Relaxed structures: CN6O

Biaxial strain was applied to CN6O in the (001) plane. Positive strain is tensile. The atoms and the rest of the lattice relaxed, so that the only stress is the imposed one.

CN6O (Pnma), +0.75% biaxial strain in the (001) plane, relaxed in r2SCAN+D3(BJ) (VASP) (doubtful: the pseudopotential, basis or grid may have caused an error):
{"group": "Pnma", "cell": {"a": 5.411, "b": 5.549, "c": 13.802}, "sites": [["C", "4c", 0.2212, 0.25, 0.006], ["N", "4c", 0.0003, 0.25, 0.3751], ["N", "4c", 0.0146, 0.25, 0.8667], ["N", "4c", 0.0317, 0.75, 0.5359], ["N", "4c", 0.0571, 0.25, 0.2962], ["N", "4c", 0.1641, 0.75, 0.1759], ["N", "4c", 0.223, 0.25, 0.9042], ["O", "4c", 0.0393, 0.25, 0.0579]]}

CN6O (Pnma), +0.75% biaxial strain in the (001) plane, relaxed in rev-vdW-DF2 (VASP) (doubtful: the pseudopotential, basis or grid may have caused an error):
{"group": "Pnma", "cell": {"a": 5.468, "b": 5.628, "c": 13.931}, "sites": [["C", "4c", 0.2205, 0.25, 0.0056], ["N", "4c", 0.001, 0.75, 0.624], ["N", "4c", 0.0164, 0.25, 0.8663], ["N", "4c", 0.0341, 0.75, 0.5356], ["N", "4c", 0.0563, 0.25, 0.2975], ["N", "4c", 0.1603, 0.75, 0.1768], ["N", "4c", 0.2222, 0.25, 0.9043], ["O", "4c", 0.0394, 0.25, 0.0572]]}

CN6O (Pnma), +1.5% biaxial strain in the (001) plane, relaxed in r2SCAN+D3(BJ) (VASP) (doubtful: the pseudopotential, basis or grid may have caused an error):
{"group": "Pnma", "cell": {"a": 5.452, "b": 5.59, "c": 13.737}, "sites": [["C", "4c", 0.2207, 0.25, 0.0057], ["N", "4c", 0.0001, 0.75, 0.6244], ["N", "4c", 0.0127, 0.25, 0.8665], ["N", "4c", 0.0335, 0.75, 0.5351], ["N", "4c", 0.0576, 0.25, 0.2964], ["N", "4c", 0.1659, 0.75, 0.1754], ["N", "4c", 0.2205, 0.25, 0.9034], ["O", "4c", 0.041, 0.25, 0.0583]]}

CN6O (Pnma), +1.5% biaxial strain in the (001) plane, relaxed in rev-vdW-DF2 (VASP) (doubtful: the pseudopotential, basis or grid may have caused an error):
{"group": "Pnma", "cell": {"a": 5.508, "b": 5.67, "c": 13.865}, "sites": [["C", "4c", 0.2199, 0.25, 0.0052], ["N", "4c", 0.0001, 0.75, 0.6229], ["N", "4c", 0.0132, 0.25, 0.8662], ["N", "4c", 0.0355, 0.75, 0.5342], ["N", "4c", 0.0593, 0.25, 0.2985], ["N", "4c", 0.1636, 0.75, 0.1761], ["N", "4c", 0.2187, 0.25, 0.9034], ["O", "4c", 0.0415, 0.25, 0.0578]]}

CN6O (Pnma), +2.25% biaxial strain in the (001) plane, relaxed in r2SCAN+D3(BJ) (VASP) (doubtful: the pseudopotential, basis or grid may have caused an error):
{"group": "Pnma", "cell": {"a": 5.492, "b": 5.631, "c": 13.691}, "sites": [["C", "4c", 0.219, 0.25, 0.0054], ["N", "4c", 0.0018, 0.75, 0.624], ["N", "4c", 0.0109, 0.25, 0.8663], ["N", "4c", 0.0363, 0.75, 0.5344], ["N", "4c", 0.0568, 0.25, 0.2968], ["N", "4c", 0.1669, 0.75, 0.1755], ["N", "4c", 0.2176, 0.25, 0.9027], ["O", "4c", 0.0411, 0.25, 0.0585]]}

CN6O (Pnma), +2.25% biaxial strain in the (001) plane, relaxed in rev-vdW-DF2 (VASP) (doubtful: the pseudopotential, basis or grid may have caused an error):
{"group": "Pnma", "cell": {"a": 5.549, "b": 5.712, "c": 13.84}, "sites": [["C", "4c", 0.2188, 0.25, 0.005], ["N", "4c", 0.003, 0.75, 0.6228], ["N", "4c", 0.0133, 0.25, 0.8658], ["N", "4c", 0.0383, 0.75, 0.534], ["N", "4c", 0.0558, 0.25, 0.2985], ["N", "4c", 0.1624, 0.75, 0.1765], ["N", "4c", 0.2174, 0.25, 0.903], ["O", "4c", 0.0418, 0.25, 0.0577]]}

CN6O (Pnma), +2.25% biaxial strain in the (001) plane, other dimensions held, relaxed in r2SCAN+D3(BJ) (VASP) (doubtful: the pseudopotential, basis or grid may have caused an error):
{"group": "Pnma", "cell": {"a": 5.492, "b": 5.631, "c": 13.845}, "sites": [["C", "4c", 0.2185, 0.25, 0.0055], ["N", "4c", 0.004, 0.75, 0.6233], ["N", "4c", 0.0128, 0.25, 0.8671], ["N", "4c", 0.0373, 0.75, 0.5347], ["N", "4c", 0.0536, 0.25, 0.2982], ["N", "4c", 0.1639, 0.75, 0.1749], ["N", "4c", 0.2188, 0.25, 0.9039], ["O", "4c", 0.04, 0.25, 0.0577]]}

CN6O (Pnma), +2.25% biaxial strain in the (001) plane, other dimensions held, relaxed in rev-vdW-DF2 (VASP) (doubtful: the pseudopotential, basis or grid may have caused an error):
{"group": "Pnma", "cell": {"a": 5.549, "b": 5.712, "c": 13.98}, "sites": [["C", "4c", 0.2181, 0.25, 0.0049], ["N", "4c", 0.0042, 0.75, 0.6219], ["N", "4c", 0.0142, 0.25, 0.8666], ["N", "4c", 0.0392, 0.75, 0.5339], ["N", "4c", 0.0545, 0.25, 0.3001], ["N", "4c", 0.1607, 0.75, 0.1759], ["N", "4c", 0.2177, 0.25, 0.904], ["O", "4c", 0.0407, 0.25, 0.057]]}
